Crystal record: Fe6SiAs (P4/mmm)

Fe6SiAs was derived from Co6SiAs (P4/mmm; itself made from Ni6GeSi by substitution) by replacing Co by Fe.

Method
VASP relaxed the cell in PBEsol, with PBE PAW potentials (Si, Fe, As), a 450 eV cutoff, Gaussian smearing of 0.1 eV. That geometry also served for SCAN (VASP). A copy was also relaxed with the machine-learned potential MACE-MPA-0.

Computing times, on virtual CPUs of a shared server
Method | k-points | One run
PBEsol (VASP) | 11×11×5 | 3 min on 2 CPUs
SCAN (VASP) | 11×11×5 | 6.3 min on 8 CPUs
MACE-MPA-0 | n/a | under 1 s on 1 CPU
One run is the wall time to compute the 8-atom cell from scratch, at fixed geometry with those k-points, plus any analysis of its bands, orbitals and charges, which differs between methods.

The density of states is a broadened average over interpolated bands, and can be 20% or more from the value at the Fermi level itself. Bulk Fe6SiAs was computed with parallel spins. At its relaxed geometry under PBEsol, the lower of two antiparallel starts ends within 15 meV per magnetic atom, so the true order is left open.

Structure
The crystal is tetragonal (P4/mmm). Its primitive cell in extended XYZ format, in Å:
8
Lattice="-3.58 0 0 0 -3.58 0 0 0 6.9565" pbc="T T T"
Si 0 0 3.478
Fe -1.79 -1.79 0
Fe -1.79 -1.79 3.478
Fe -1.79 0 1.777
Fe -1.79 0 5.18
Fe 0 -1.79 1.777
Fe 0 -1.79 5.18
As 0 0 0

Stability
At 0 K, MACE-MPA-0 finds almost no stiffness against one strain.

Properties
Property | PBEsol | MACE-MPA-0 | SCAN
Formation energy (eV/atom) | −0.162 | −0.123 | n/a
Spin moment per atom (μB) | 1.43 | n/a | 1.90
Volume per atom (Å³) | 11.14 | 11.67 | n/a
Density of states at E_F (states/eV per atom) | 1.17 | n/a | 0.54

It has no band gap in PBEsol, and the states at the Fermi level are mainly Fe d. LDA in the program GPAW has no result, as it didn't converge within the allowed steps.